Computed properties of RbAgCl2 (P4/mmm)

This crystal was modelled from NaAgCl2 (P4/mmm; itself made from AgCl by substitution) by replacing Na by Rb.

Structure relaxed by PBEsol in the program GPAW. Also run on that structure: the hybrid HSE06@PBE (GPAW) and rSCAN (Quantum ESPRESSO). Relaxed separately: the machine-learned potential PET-OMat-S.

Computing times, on virtual CPUs of a shared server
Method | k-points | One run
PBEsol (GPAW) | 8×8×6 | 61 s on 2 CPUs
rSCAN (Quantum ESPRESSO) | 8×8×6 | not given
HSE06@PBE (GPAW) | 4×4×3 | 54 s on 2 CPUs
PET-OMat-S | n/a | under 1 s on 1 CPU
One run is the wall time to compute the 4-atom cell from scratch, at fixed geometry with those k-points, plus any analysis of its bands, orbitals and charges, which differs between methods.

A machine-learned potential finds that this structure, once disturbed, distorts and gains at least 152 meV per atom. The HSE06@PBE k-mesh misses a band edge, which was reached by a step of 0.13 eV along the PBEsol bands.

Property | Method and value
Band gap (eV) | PBEsol gives 1.31, HSE06@PBE gives 2.94, rSCAN gives 1.97
Formation energy (eV/atom) | PBEsol gives −1.039, PET-OMat-S gives −1.196
Volume per atom (Å³) | PBEsol gives 27.04, PET-OMat-S gives 29.65
Bulk modulus (GPa) | PBEsol gives 29, PET-OMat-S gives 24
Harmonic-mean electron mass (m_e) | PBEsol gives 0.319
Shear modulus (GPa) | PBEsol gives 10, PET-OMat-S gives 9
Highest TO phonon at Γ (cm⁻¹) | PBEsol gives 233, PET-OMat-S gives 205

In PBEsol the gap is indirect; the valence edge is mainly Ag d and Cl p; the conduction edge is mainly Ag s.

At 0 K, PBEsol finds it unstable, with imaginary vibration at the zone centre (down to 103i cm⁻¹).

The crystal is tetragonal (P4/mmm). Its primitive cell in POSCAR format:
RbAgCl2
1.0
4.2559 0 0
0 4.2559 0
0 0 5.9714
Rb Cl Ag
1 2 1
Direct
0.5 0.5 0.5
0 0 0.5
0.5 0.5 0
0 0 0

Rb has 6 Cl at 2.99 to 3.01 Å; Ag has 6 Cl at 2.99 to 3.01 Å.